Computed properties of ZnHg3W2O8 (P1)

ZnHg3W2O8 was built from Zn2WO4 (C2/c) by replacing 75% of the Zn by Hg in an ordered pattern.

Our DFT code relaxed the cell in r2SCAN, with our DFT code's soft PAW datasets, plane waves to 500 eV, Gaussian smearing of 0.02 eV. That geometry also served for the hybrid N12-SX (VASP). A copy was also relaxed with PBEsol (our DFT code).

Computing times, on virtual CPUs of a shared AMD EPYC server
Method | k-points | One run
r2SCAN (our DFT code) | 4×4×5 | 3.1 min on 1 CPU
PBEsol (our DFT code) | 4×4×5 | 1.9 min on 1 CPU
N12-SX (VASP) | 2×2×3 | not given
One run is the wall time to compute the 14-atom cell from scratch, at fixed geometry with those k-points, plus any analysis of its bands, orbitals and charges, which differs between methods.

Spin-orbit coupling is left out of the properties listed below, though the crystal holds Hg and W. N12-SX is a screened hybrid of the Minnesota family, on a nonseparable gradient form that was fitted to molecules and solids.

Band gap (eV): r2SCAN gives 2.25, N12-SX gives 2.96, PBEsol gives 1.80
Formation energy (eV/atom): r2SCAN gives −1.609, PBEsol gives −1.494
Volume per atom (Å³): r2SCAN gives 15.92, PBEsol gives 15.57
Mean static permittivity: PBEsol gives 17.3

In r2SCAN the gap is indirect; the valence edge is mainly Hg s and O p; the conduction edge is mainly Hg s and W d. Local-orbital LDA in the program SIESTA has no result, as its relaxation didn't settle in 14 steps. The hybrid HSE06 in our DFT code has no result, as it relaxes the crystal to another structure.

At 0 K, r2SCAN finds no imaginary vibration at the zone centre. Its r2SCAN energy of mixing from Zn2WO4 and Hg2WO4 in the C2/c structure is −48 meV/atom.

The crystal is triclinic (P1). Its primitive cell in extended XYZ format, in Å:
14
Lattice="4.1156 -5.5476 0.1464 4.6135 5.9068 -0.0071 -2.1458 -0.1537 4.4329" pbc="T T T"
O 5.139 -0.353 0.699
O 1.301 0.524 3.756
O 2.391 -0.58 1.551
O 4.098 0.651 2.913
O 4.127 -2.169 3.149
O 2.268 2.173 1.37
O 1.434 -2.272 3.55
O 4.979 2.481 0.972
Zn 0.643 1.659 2.332
Hg 6.425 -0.926 2.329
Hg 3.06 -4.408 0.599
Hg -0.89 -1.375 4.285
W 3.798 1.223 1.182
W 2.697 -1.097 3.325